Crystal record: In2YSi2 (I4/mmm)

In2YSi2 was built from Mg2YSi2 (I4/mmm) by replacing Mg by In.

We optimised the atoms and lattice with plane-wave r2SCAN in our DFT code, keeping the symmetry. For comparison we relaxed it with PBEsol (our DFT code).

Computing times, on virtual CPUs of a shared AMD EPYC server
Method | k-points | One run
r2SCAN (our DFT code) | 9×9×9 | 40 s on 1 CPU
PBEsol (our DFT code) | 9×9×9 | 22 s on 1 CPU
TPSS (VASP) | 9×9×9 | not given
MS1 (VASP) | 9×9×9 | not given
HSE06 (our DFT code) | 7×7×7 | 24 s on 4 CPUs
One run is the wall time to compute the 5-atom cell from scratch, at fixed geometry with those k-points, plus any analysis of its bands, orbitals and charges, which differs between methods.

A machine-learned potential finds that this structure, once disturbed, distorts and gains at least 52 meV per atom. The plasma energy is the unscreened one, from the bands' slopes on the Fermi surface, which was sampled on a fine grid of its own, and not on the k-mesh. It is not the plasmon's energy, which is shifted by transitions between bands. Among metals that have been measured, Drude fits to optical data mostly come within 10% of such values for simple and noble metals. They are up to about 40% lower for transition metals and their compounds, and lower still for strongly correlated ones. The mean over directions is a root mean square, and can be far from the value in any one direction: here the values in the basal plane and along c differ by a factor of up to 1.6. The product ρλ of resistivity and mean free path follows from the Fermi surface alone, which was sampled on a fine grid of its own, and not on the k-mesh. It assumes one mean free path λ for all electrons, and gives neither ρ nor λ by itself. The smaller it is, the less resistivity a thin film's or wire's surfaces add. As a guide to real films it is rough: among metals that have been measured, fits to resistivity against thickness match it for some, and are larger for most, at times tenfold. The mean over directions is a harmonic one, and can be far from the value in any one direction: here the values in the basal plane and along c differ by a factor of up to 2.3.

The crystal is tetragonal (I4/mmm). Its primitive cell in fractional coordinates:
a, b, c = 4.151, 4.151, 7.193 Å; α, β, γ = 106.77°, 73.23°, 90°
In 0.75 0.75 0.5
In 0.25 0.25 0.5
Si 0.413 0.587 0.174
Si 0.587 0.413 0.826
Y 0 0 0

Method | Formation energy (eV/atom) | Volume per atom (Å³) | Drude plasma energy (mean over directions), in eV | Resistivity times mean free path, ρλ (mean over directions), in 10⁻¹⁶ Ω m²
r2SCAN | −0.076 | 22.63 | 7.08 | 9.5
PBEsol | −0.098 | 21.98 | 6.95 | 9.4

It has no band gap in r2SCAN. It has none in HSE06 either.

At 0 K, PBEsol finds it unstable, with imaginary vibration at the zone centre (down to 29i cm⁻¹).